Relaxed structures: SmNi2P2

In SmNi2P2, every Sm atom was replaced by Ca or La. Each began in the structure of SmNi2P2, and the atoms and the lattice relaxed within its symmetry.

SmNi2P2 (Fmmm), spin-polarized, relaxed in r2SCAN (VASP):
{"group": "Fmmm", "cell": {"a": 5.548, "b": 5.558, "c": 9.434}, "sites": [["Ni", "8f", 0.25, 0.25, 0.25], ["P", "8i", 0, 0, 0.3722], ["Sm", "4a", 0, 0, 0]]}

LaNi2P2 (started in I4/mmm), relaxed in r2SCAN (VASP) (doubtful: it relaxed to a cell whose proportions differ from the given one's by over 8%):
{"group": "Fmmm", "cell": {"a": 5.505, "b": 5.508, "c": 10.575}, "sites": [["La", "4a", 0, 0, 0], ["Ni", "8f", 0.25, 0.25, 0.25], ["P", "8i", 0, 0, 0.3555]]}

LaNi2P2 (started in I4/mmm), relaxed in HSEsol (our DFT code):
{"group": "Fmmm", "cell": {"a": 5.62, "b": 5.624, "c": 9.317}, "sites": [["La", "4a", 0, 0, 0], ["Ni", "8f", 0.25, 0.25, 0.25], ["P", "8i", 0, 0, 0.3703]]}

CaNi2P2 (Fmmm), held on the lattice of SmNi2P2, relaxed in PBEsol (our DFT code):
{"group": "Fmmm", "cell": {"a": 5.469, "b": 5.475, "c": 9.395}, "sites": [["Ca", "4a", 0, 0, 0], ["Ni", "8f", 0.25, 0.25, 0.25], ["P", "8i", 0, 0, 0.3754]]}

CaNi2P2 (Fmmm), held on the lattice of SmNi2P2, relaxed in r2SCAN (VASP):
{"group": "Fmmm", "cell": {"a": 5.548, "b": 5.558, "c": 9.435}, "sites": [["Ca", "4a", 0, 0, 0], ["Ni", "8f", 0.25, 0.25, 0.25], ["P", "8i", 0, 0, 0.3739]]}
